Zr3Ge3N8 (Imm2)

This crystal was built from Hf3Ge3N8 (Imm2; itself made from Ge3N4 by substitution) by replacing Hf by Zr.

How was it computed?
We optimised the atoms and lattice with plane-wave PBE in VASP, keeping the symmetry. We then ran the hybrid HSE06@PBE (GPAW) on the result. For comparison we relaxed it with the machine-learned potential MACE-MPA-0+D3(BJ).

Computing times, on virtual CPUs of a shared server
Method | k-points | One run
PBE (VASP) | 6×6×6 | not given
HSE06@PBE (GPAW) | 3×3×3 | 4.1 min on 4 CPUs
MACE-MPA-0+D3(BJ) | n/a | under 1 s on 1 CPU
One run is the wall time to compute the 14-atom cell from scratch, at fixed geometry with those k-points, plus any analysis of its bands, orbitals and charges, which differs between methods.

The HSE06@PBE k-mesh misses a band edge, which was reached by a step of 0.14 eV along the PBE bands.

Where are the atoms?
The crystal is orthorhombic (Imm2). Its primitive cell in extended XYZ format, in Å:
14
Lattice="-3.0054 3.1584 4.6115 3.0054 -3.1584 4.6115 3.0054 3.1584 -4.6115" pbc="T T T"
N 3.005 -1.769 3.501
N 1.526 0 5.823
N 1.479 3.158 1.211
N 3.005 1.301 -1.231
N 4.568 0 1.468
N 3.005 1.769 3.501
N 0 1.857 3.38
N 1.443 0 1.468
Ge -1.496 3.158 3.181
Ge 1.496 3.158 3.181
Ge 3.005 0 2.403
Zr 0 1.515 1.122
Zr 0 4.802 1.122
Zr 0 0 4.456

What does the calculation predict?
Property | Method and value
Band gap (eV) | PBE gives 0.74, HSE06@PBE gives 1.73
Formation energy (eV/atom) | PBE gives −0.586, MACE-MPA-0+D3(BJ) gives −0.706
Volume per atom (Å³) | PBE gives 12.51, MACE-MPA-0+D3(BJ) gives 12.12
Bulk modulus (GPa) | MACE-MPA-0+D3(BJ) gives 166

In PBE the gap is indirect; the valence edge is mainly N p.

What is known of its stability?
At 0 K, MACE-MPA-0+D3(BJ) finds no imaginary vibration at the zone centre.